Relaxed structures: Ga2Sn2Bi

Films of Ga2Sn2Bi were cut with (100) or (101) faces. Each has the bulk's composition, and bare surfaces. Indices refer to the conventional cell of the ordered crystal (I4/mmm). The in-plane lattice was held at the bulk's, and all atoms relaxed.

The (100) surface of Ga2Sn2Bi (I4/mmm), 7.7 Å film, relaxed in r2SCAN (VASP):
20
Lattice="16.3212 0 0 0 3.9215 0 0 0 18.7739" pbc="T T F"
Bi 8.161 1.961 5.979
Sn 1.869 1.961 6.479
Sn 14.452 1.961 6.479
Ga 3.875 0 7.122
Ga 12.447 0 7.122
Sn 6.625 0 7.698
Sn 9.696 0 7.698
Bi 0 0 8.086
Ga 3.32 1.961 8.935
Ga 13.001 1.961 8.935
Ga 4.84 0 9.839
Ga 11.481 0 9.839
Bi 8.161 1.961 10.688
Sn 1.536 1.961 11.076
Sn 14.786 1.961 11.076
Ga 4.286 1.961 11.652
Ga 12.035 1.961 11.652
Sn 6.291 0 12.295
Sn 10.03 0 12.295
Bi 0 0 12.795

The (100) surface of Ga2Sn2Bi (I4/mmm), 7.7 Å film, relaxed in PBEsol (VASP):
20
Lattice="16.5265 0 0 0 3.8504 0 0 0 18.7739" pbc="T T F"
Bi 8.263 1.925 5.955
Sn 1.585 1.925 6.563
Sn 14.942 1.925 6.563
Ga 3.786 0 7.056
Ga 12.74 0 7.056
Sn 6.656 0 7.722
Sn 9.87 0 7.722
Bi 0 0 8.543
Ga 3.379 1.925 8.909
Ga 13.147 1.925 8.909
Ga 4.884 0 9.865
Ga 11.643 0 9.865
Bi 8.263 1.925 10.231
Sn 1.607 1.925 11.052
Sn 14.92 1.925 11.052
Ga 4.477 1.925 11.718
Ga 12.05 1.925 11.718
Sn 6.678 0 12.211
Sn 9.848 0 12.211
Bi 0 0 12.819

The (101) surface of Ga2Sn2Bi (I4/mmm), 11.2 Å film, relaxed in r2SCAN (VASP):
15
Lattice="3.9215 0 0 -1.9607 8.3926 0 0 0 23.4079" pbc="T T F"
Sn 1.961 3.334 6.054
Bi 0 1.277 7.515
Ga 0 4.654 7.599
Sn 0 7.208 9.021
Ga 1.961 4.739 9.347
Ga 0 2.921 9.779
Sn 1.961 1.246 10.955
Bi 1.961 6.67 11.704
Sn 0 3.702 12.453
Ga 1.961 2.027 13.629
Ga 0 0.209 14.061
Sn 0 6.133 14.387
Ga 1.961 0.294 15.809
Bi 1.961 3.671 15.893
Sn 0 1.614 17.354

The (101) surface of Ga2Sn2Bi (I4/mmm), 11.2 Å film, relaxed in PBEsol (VASP):
15
Lattice="3.8504 0 0 -1.9252 8.4846 0 0 0 23.4079" pbc="T T F"
Sn 1.925 3.188 6.19
Bi 0 1.103 7.612
Ga 0 4.675 7.618
Sn 0 7.19 9.046
Ga 1.925 4.684 9.454
Ga 0 2.872 9.745
Sn 1.925 1.216 11.016
Bi 1.925 6.743 11.704
Sn 0 3.787 12.392
Ga 1.925 2.13 13.663
Ga 0 0.318 13.954
Sn 0 6.297 14.362
Ga 1.925 0.327 15.79
Bi 1.925 3.9 15.796
Sn 0 1.814 17.218
